Tetragonal Ca2Zn7Ga from first principles

The starting structure is a calculated one from the Alexandria database (agm003510829).

Method
Structure relaxed by r2SCAN in our DFT code. Relaxed separately: PBEsol (our DFT code), the machine-learned potential PET-OMat-S and the hybrid HSE06 (our DFT code).

Computing times, on virtual CPUs of a shared AMD EPYC server
Method | k-points | One run
r2SCAN (our DFT code) | 8×8×3 | 85 s on 1 CPU
r2SCAN (GPAW) | 8×8×3 | not given
PBEsol (our DFT code) | 8×8×3 | 62 s on 1 CPU
MGGAC (VASP) | 8×8×3 | not given
r2SCAN+SOC (our DFT code) | 8×8×3 | 2 min on 2 CPUs
HSE06 (our DFT code) | 8×8×3 | 3.1 min on 8 CPUs
PET-OMat-S | n/a | under 1 s on 1 CPU
One run is the wall time to compute the 10-atom cell from scratch, at fixed geometry with those k-points, plus any analysis of its bands, orbitals and charges, which differs between methods.

HSE06 tends to make a metal's bands too wide and its moments too large, so a GGA is often nearer to measurement. The density of states is a broadened average over interpolated bands, and can be 20% or more from the value at the Fermi level itself. The k-mesh alone can make changes of about 3% in the density of states, so its trend here is hardly resolved.

Structure
The crystal is tetragonal (P-4m2). Its primitive cell in fractional coordinates:
a, b, c = 4.22, 4.22, 10.445 Å; α, β, γ = 90°, 90°, 90°
Ca 0 0.5 0.2492
Ca 0.5 0 0.7508
Zn 0 0 0
Zn 0.5 0.5 0
Zn 0.5 0.5 0.5
Zn 0 0.5 0.6356
Zn 0.5 0 0.3644
Zn 0 0.5 0.87
Zn 0.5 0 0.13
Ga 0 0 0.5

Stability
At 0 K, PBEsol finds no imaginary vibration at the zone centre.

Properties
Property | r2SCAN | PBEsol | PET-OMat-S | HSE06
Formation energy (eV/atom) | −0.279 | −0.246 | −0.261 | −0.222
Bulk modulus (GPa) | n/a | 63 | 53 | 51
Density of states within 0.4 eV of E_F (states/eV per atom) | 0.41 | 0.44 | n/a | 0.38